HgBeC4N4S4 (I-4)

HgBeC4N4S4 was modelled from HgZnC4N4S4 (I-4) by replacing Zn by Be.

Method
We optimised the atoms and lattice with plane-wave r2SCAN in our DFT code, keeping the symmetry. We then ran the hybrid HSE06 (our DFT code) on the result. For comparison we relaxed it with PBEsol (our DFT code).

Computing times, on virtual CPUs of a shared AMD EPYC server
Method | k-points | One run
r2SCAN (our DFT code) | 5×5×5 | 72 s on 1 CPU
PBEsol (our DFT code) | 5×5×5 | 48 s on 1 CPU
r2SCAN+SOC (our DFT code) | 5×5×5 | 53 s on 2 CPUs
DD-r2SCANH (VASP) | 3×3×3 | not given
HSE06 (our DFT code) | 4×4×4 | 83 s on 2 CPUs
One run is the wall time to compute the 14-atom cell from scratch, at fixed geometry with those k-points, plus any analysis of its bands, orbitals and charges, which differs between methods. One run of DD-r2SCANH (VASP) leaves out the run for its permittivity. Semilocal runs correct the energies, forces and stresses of HSE06 (our DFT code) for a coarse k-mesh, and a single run's time leaves them out.

Spin-orbit coupling is left out of the properties listed below, though the crystal holds Hg. The formation energy's elemental references include diamond-cubic C and the S8 molecule. The HSE06 k-mesh is coarse, which can put its gap about 0.05 eV off.

Properties
Method | Band gap (eV) | Formation energy (eV/atom) | Volume per atom (Å³) | Mean static permittivity
r2SCAN | 2.87 | −0.087 | 19.36 | 5.2
HSE06 | 3.66 | n/a | n/a | n/a
PBEsol | 2.65 | 0.002 | 19.48 | 5.1

In r2SCAN the gap is indirect; the valence edge is mainly S p and N p; the conduction edge is mainly Hg s and S p. The hybrid DD-r2SCANH in the program VASP disagrees on the band gap, giving 4.89 eV. VdW-DF3-opt1 in the program Quantum ESPRESSO disagrees on the volume per atom, giving 17.75 Å³. The machine-learned potential PET-OMat-S has no result, as it relaxes the parent to another structure.

Stability
At 0 K, r2SCAN finds no imaginary vibration at the zone centre.

Structure
data_HgBeC4N4S4
_symmetry_space_group_name_H-M 'I-4'
_symmetry_Int_Tables_number 82
_cell_length_a 10.618
_cell_length_b 10.618
_cell_length_c 4.808
_cell_angle_alpha 90
_cell_angle_beta 90
_cell_angle_gamma 90
loop_
_atom_site_label
_atom_site_fract_x
_atom_site_fract_y
_atom_site_fract_z
C1 0.0657 0.2913 0.0919
N1 0.6237 0.0378 0.0476
S1 0.1081 0.1742 0.292
Be1 0.5 0 0.25
Hg1 0 0 0